Relaxed structures: In4N3As

Films of In4N3As with (11-20) faces were cut to different thicknesses. Each has the bulk's composition, and bare surfaces. Indices refer to the conventional cell of the ordered crystal (P3m1). The in-plane lattice was held at the bulk's, and all atoms relaxed.

In4N3As (P3m1), relaxed in PBEsol:
{"group": "P3m1", "cell": {"a": 3.662, "c": 12.442}, "sites": [["As", "1b", "1/3", "2/3", 0.6786], ["In", "1b", "1/3", "2/3", 0.0163], ["In", "1b", "1/3", "2/3", 0.4622], ["In", "1c", "2/3", "1/3", 0.2391], ["In", "1c", "2/3", "1/3", 0.793], ["N", "1b", "1/3", "2/3", 0.1909], ["N", "1c", "2/3", "1/3", 0.4152], ["N", "1c", "2/3", "1/3", 0.9648]]}

The (11-20) surface of In4N3As (P3m1), 3.7 Å film, relaxed in r2SCAN:
16
Lattice="12.4039 0 0 0 6.386 0 0 0 14.8312" pbc="T T F"
As 3.902 1.172 5.704
N 10.212 0.871 6.702
N 0.867 5.371 6.754
N 7.156 5.404 6.815
In 6.173 0.826 6.851
In 12.228 0.731 7.045
In 9.178 5.535 7.127
In 2.878 5.635 7.084
In 9.178 2.342 7.704
In 2.878 2.442 7.747
In 12.228 3.924 7.786
N 7.156 2.211 8.016
In 6.173 4.019 7.981
N 0.867 2.178 8.077
N 10.212 4.064 8.129
As 3.902 4.365 9.127

The (11-20) surface of In4N3As (P3m1), 3.7 Å film, relaxed in PBEsol:
16
Lattice="12.4425 0 0 0 6.3424 0 0 0 14.8312" pbc="T T F"
As 3.922 1.145 5.706
N 10.247 0.866 6.687
N 0.87 5.341 6.742
N 7.187 5.367 6.798
In 6.189 0.824 6.867
In 12.259 0.735 7.054
In 9.204 5.498 7.137
In 2.879 5.593 7.106
In 9.204 2.327 7.694
In 2.879 2.422 7.725
In 12.259 3.906 7.777
N 7.187 2.195 8.034
In 6.189 3.995 7.964
N 0.87 2.17 8.089
N 10.247 4.038 8.144
As 3.922 4.316 9.126

The (11-20) surface of In4N3As (P3m1), 5.5 Å film, relaxed in r2SCAN:
24
Lattice="12.4039 0 0 0 6.386 0 0 0 16.6623" pbc="T T F"
As 3.873 1.4 5.855
In 2.69 5.561 6.422
N 10.125 1.055 6.596
N 0.637 5.343 6.583
N 7.244 5.277 6.617
In 6.264 0.733 6.725
In 12.169 0.84 6.775
In 9.288 5.536 6.774
In 2.889 2 8.331
N 7.154 2.004 8.331
N 0.682 2.124 8.331
In 9.381 2.146 8.331
In 6.6 4.109 8.331
N 10.145 4.206 8.331
In 12.384 4.206 8.331
As 3.966 4.347 8.331
In 6.264 0.733 9.937
In 12.169 0.84 9.887
In 9.288 5.536 9.888
N 7.244 5.277 10.045
N 10.125 1.055 10.067
N 0.637 5.343 10.079
In 2.69 5.561 10.24
As 3.873 1.4 10.808

The (11-20) surface of In4N3As (P3m1), 5.5 Å film, relaxed in PBEsol:
24
Lattice="12.4425 0 0 0 6.3424 0 0 0 16.6623" pbc="T T F"
As 3.892 1.41 5.871
In 2.696 5.536 6.442
N 10.158 1.058 6.582
N 7.267 5.229 6.603
N 0.643 5.297 6.572
In 6.273 0.719 6.74
In 12.197 0.823 6.789
In 9.306 5.507 6.788
In 2.89 1.973 8.331
N 7.188 1.987 8.331
N 0.685 2.109 8.331
In 9.414 2.128 8.331
In 6.627 4.081 8.331
N 10.184 4.179 8.331
In 12.424 4.182 8.331
As 3.99 4.314 8.331
In 6.273 0.719 9.922
In 12.197 0.823 9.873
In 9.306 5.507 9.874
N 10.158 1.058 10.08
N 7.267 5.229 10.059
N 0.643 5.297 10.09
In 2.696 5.536 10.22
As 3.892 1.41 10.792

The (11-20) surface of In4N3As (P3m1), 7.3 Å film, relaxed in r2SCAN:
32
Lattice="12.4039 0 0 0 6.386 0 0 0 18.4935" pbc="T T F"
As 3.896 1.355 5.641
In 2.725 5.587 6.418
N 10.11 1.025 6.616
N 0.677 5.364 6.649
N 7.204 5.355 6.749
In 6.201 0.799 6.816
In 12.136 0.815 6.867
In 9.246 5.544 6.93
In 2.785 2.05 8.005
N 7.193 2.045 8.303
N 0.626 2.123 8.319
In 9.397 2.154 8.269
In 6.556 4.124 8.336
In 12.368 4.208 8.293
As 3.922 4.325 8.307
N 10.142 4.216 8.383
N 10.142 1.023 10.11
In 6.556 0.931 10.157
In 12.368 1.015 10.2
As 3.922 1.132 10.187
N 7.193 5.238 10.19
N 0.626 5.316 10.174
In 9.397 5.347 10.224
In 2.785 5.243 10.489
In 9.246 2.351 11.563
In 12.136 4.008 11.627
N 7.204 2.162 11.745
In 6.201 3.992 11.678
N 0.677 2.171 11.845
N 10.11 4.218 11.878
In 2.725 2.394 12.076
As 3.896 4.548 12.852

The (11-20) surface of In4N3As (P3m1), 7.3 Å film, relaxed in PBEsol:
32
Lattice="12.4425 0 0 0 6.3424 0 0 0 18.4935" pbc="T T F"
As 3.915 1.358 5.661
In 2.733 5.558 6.451
N 10.142 1.025 6.608
N 0.686 5.32 6.648
N 7.223 5.306 6.739
In 6.207 0.784 6.839
In 12.162 0.799 6.883
In 9.26 5.515 6.949
In 2.78 2.038 8.001
N 7.227 2.027 8.304
N 0.629 2.107 8.32
In 9.431 2.137 8.274
In 6.585 4.094 8.345
In 12.404 4.183 8.299
As 3.948 4.3 8.332
N 10.181 4.19 8.383
In 6.585 0.923 10.149
N 10.181 1.018 10.11
In 12.404 1.011 10.194
As 3.948 1.129 10.161
N 7.227 5.198 10.189
N 0.629 5.278 10.173
In 9.431 5.308 10.22
In 2.78 5.209 10.492
In 9.26 2.344 11.545
In 12.162 3.97 11.611
In 6.207 3.955 11.654
N 0.686 2.148 11.845
N 7.223 2.134 11.754
N 10.142 4.196 11.885
In 2.733 2.386 12.043
As 3.915 4.53 12.833

The (11-20) surface of In4N3As (P3m1), 9.2 Å film, relaxed in r2SCAN:
40
Lattice="12.4039 0 0 0 6.386 0 0 0 20.3246" pbc="T T F"
As 3.889 1.394 5.629
In 2.679 5.59 6.255
N 0.655 5.37 6.639
N 10.093 1.044 6.663
In 6.183 0.805 6.839
N 7.186 5.365 6.753
In 12.118 0.818 6.871
In 9.224 5.557 6.916
In 2.789 2.044 7.996
As 3.938 4.332 8.098
N 0.63 2.128 8.34
In 12.343 4.211 8.302
N 7.182 2.06 8.36
In 9.391 2.147 8.352
In 6.564 4.15 8.383
N 10.137 4.208 8.362
In 6.618 0.934 10.162
As 3.926 1.133 10.162
N 10.114 1.061 10.162
In 12.333 1.061 10.162
N 7.286 5.229 10.162
N 0.511 5.299 10.162
In 2.674 5.251 10.162
In 9.497 5.309 10.162
In 6.564 4.15 11.942
N 0.63 2.128 11.985
N 7.182 2.06 11.964
In 9.391 2.147 11.973
N 10.137 4.208 11.962
In 12.343 4.211 12.022
As 3.938 4.332 12.226
In 2.789 2.044 12.328
In 9.224 5.557 13.409
In 6.183 0.805 13.485
In 12.118 0.818 13.454
N 7.186 5.365 13.571
N 10.093 1.044 13.662
N 0.655 5.37 13.686
In 2.679 5.59 14.07
As 3.889 1.394 14.696

The (11-20) surface of In4N3As (P3m1), 9.2 Å film, relaxed in PBEsol:
40
Lattice="12.4425 0 0 0 6.3424 0 0 0 20.3246" pbc="T T F"
As 3.902 1.407 5.657
In 2.687 5.563 6.284
N 0.661 5.324 6.638
N 10.125 1.045 6.657
N 7.202 5.318 6.749
In 6.179 0.79 6.869
In 12.144 0.799 6.895
In 9.235 5.532 6.941
In 2.788 2.022 8.014
As 3.962 4.302 8.114
N 0.634 2.112 8.346
In 12.381 4.184 8.307
N 7.214 2.042 8.363
In 9.423 2.132 8.356
In 6.588 4.119 8.393
N 10.176 4.182 8.363
In 6.652 0.927 10.162
As 3.957 1.127 10.162
N 10.153 1.058 10.162
In 12.369 1.055 10.162
In 2.673 5.214 10.162
N 7.323 5.189 10.162
N 0.516 5.261 10.162
In 9.532 5.271 10.162
In 6.588 4.119 11.932
N 7.214 2.042 11.962
N 0.634 2.112 11.978
In 9.423 2.132 11.969
N 10.176 4.182 11.961
In 12.381 4.184 12.018
As 3.962 4.302 12.21
In 2.788 2.022 12.31
In 12.144 0.799 13.43
In 9.235 5.532 13.384
In 6.179 0.79 13.456
N 7.202 5.318 13.576
N 10.125 1.045 13.667
N 0.661 5.324 13.687
In 2.687 5.563 14.04
As 3.902 1.407 14.667
